Relaxed structures: Ti2Au2C

Films of Ti2Au2C with (10-11) faces were cut to different thicknesses. Each has the bulk's composition, and bare surfaces. Indices refer to the conventional cell of the ordered crystal (R-3m). The in-plane lattice was held at the bulk's, and all atoms relaxed.

The (10-11) surface of Ti2Au2C (R-3m), 5.2 Å film, relaxed in r2SCAN:
10
Lattice="9.1389 -0.0133 0 -0.5134 3.0332 0 0 0 17.5861" pbc="T T F"
Ti 1.672 0.283 6.918
Au 6.064 1.026 7.329
C 0.196 1.593 7.394
Au 3.482 2.149 7.554
Ti 7.884 2.894 8.24
Ti 1.248 1.771 9.346
Au 5.65 2.516 10.032
C 0.311 0.053 10.192
Au 3.582 0.606 10.257
Ti 7.973 1.349 10.668

The (10-11) surface of Ti2Au2C (R-3m), 5.2 Å film, relaxed in PBEsol:
10
Lattice="9.1026 0 0 -0.507 2.9954 0 0 0 17.5861" pbc="T T F"
Ti 1.641 0.278 6.894
Au 6.007 1.017 7.41
C 0.174 1.57 7.402
Au 3.443 2.123 7.572
Ti 7.857 2.87 8.261
Ti 1.246 1.751 9.325
Au 5.66 2.499 10.014
C 0.333 0.056 10.184
Au 3.603 0.61 10.177
Ti 7.969 1.349 10.693

The (10-11) surface of Ti2Au2C (R-3m), 7.9 Å film, relaxed in r2SCAN:
15
Lattice="9.1389 -0.0133 0 -0.5134 3.0332 0 0 0 20.2045" pbc="T T F"
Ti 1.463 0.248 6.685
Au 3.336 2.125 7.21
C 0.039 1.567 7.346
Au 5.885 0.996 7.861
Ti 7.897 2.897 8.337
Ti 1.314 1.782 9.128
Au 3.725 0.63 9.871
C 0.509 0.086 10.102
Au 5.919 2.562 10.334
Ti 8.33 1.41 11.077
Ti 1.746 0.296 11.868
Au 3.758 2.196 12.344
C 0.465 1.639 12.859
Au 6.308 1.068 12.994
Ti 8.18 2.945 13.519

The (10-11) surface of Ti2Au2C (R-3m), 7.9 Å film, relaxed in PBEsol:
15
Lattice="9.1026 0 0 -0.507 2.9954 0 0 0 20.2045" pbc="T T F"
Ti 1.473 0.249 6.698
Au 3.338 2.106 7.294
C 0.055 1.55 7.363
Au 5.87 0.994 7.908
Ti 7.879 2.874 8.351
Ti 1.311 1.762 9.138
Au 3.721 0.63 9.87
C 0.507 0.086 10.102
Au 5.888 2.537 10.335
Ti 8.299 1.405 11.066
Ti 1.73 0.293 11.853
Au 3.74 2.174 12.296
C 0.452 1.617 12.842
Au 6.272 1.061 12.911
Ti 8.136 2.918 13.507
